Relaxed structures: Ga2AsSb

In Ga2AsSb, every As atom was replaced by N or P. Each began in the structure of Ga2AsSb, and the atoms and the lattice relaxed within its symmetry.

Ga2NSb (P-4m2), unstable to distortion according to a learned potential, relaxed in PBEsol (VASP):
{"group": "P-4m2", "cell": {"a": 3.623, "c": 5.699}, "sites": [["Ga", "2g", 0, 0.5, 0.1661], ["N", "1b", 0.5, 0.5, 0], ["Sb", "1d", 0, 0, 0.5]]}
